Crystal record: Hf6In2C (Fm-3m)

Hf6In2C was derived from Hf6In2O (Fm-3m) by replacing O by C.

r2SCAN: meta-GGA DFT (VASP), gave the structure
PBEsol: plane-wave DFT (VASP), relaxed for itself
PET-OMAD-S: machine-learned potential, relaxed for itself

Computing times, on virtual CPUs of a shared Intel Xeon server
Method | k-points | One run
r2SCAN (VASP) | 6×6×6 | 3.6 min on 1 CPU
PBEsol (VASP) | 6×6×6 | 96 s on 1 CPU
r2SCAN-L (VASP) | 6×6×6 | 84 s on 4 CPUs
PET-OMAD-S | n/a | under 1 s on 1 CPU
One run is the wall time to compute the 9-atom cell from scratch, at fixed geometry with those k-points, plus any analysis of its bands, orbitals and charges, which differs between methods.

r2SCAN: This metal's shear constants change too much with the k-mesh or smearing to give. The formation energy's elemental references include diamond-cubic C. The thermal expansion is from quasi-harmonic theory to first order, for the perfect crystal. Against 85 measured crystals, PBEsol's mean coefficient was typically 8% off in insulators and 12% in metals, mostly too low, and one time in ten a quarter off or more. The phonons were computed in supercells, with k-meshes of their own and a smearing of 0.3 eV. The heat capacity is that of harmonic phonons and any free electrons at the static lattice, with the work of expansion. Against 97 measured crystals, PBEsol's heat capacity was typically 1.5% off, and one time in ten 5% or more.

The crystal is cubic, Fm-3m (No. 225), with a = 8.928 Å. Its sites are C 4a (0, 0, 0); In 8c (1/4, 1/4, 1/4); Hf 24e (0, 0, 0.254).

Property | Method and value
Formation energy (eV/atom) | r2SCAN gives −0.368, PBEsol gives −0.342
Volume per atom (Å³) | r2SCAN gives 19.77, PBEsol gives 19.31, PET-OMAD-S gives 19.33
Mean linear thermal expansion coefficient at 300 K (10⁻⁶/K) | PBEsol gives 7.27
Heat capacity at constant pressure at 300 K (J/(K·mol of atoms)) | PBEsol gives 24.2

It has no band gap in r2SCAN, and the states at the Fermi level are mainly Hf d.

At 0 K, PBEsol finds no imaginary vibration at the zone centre.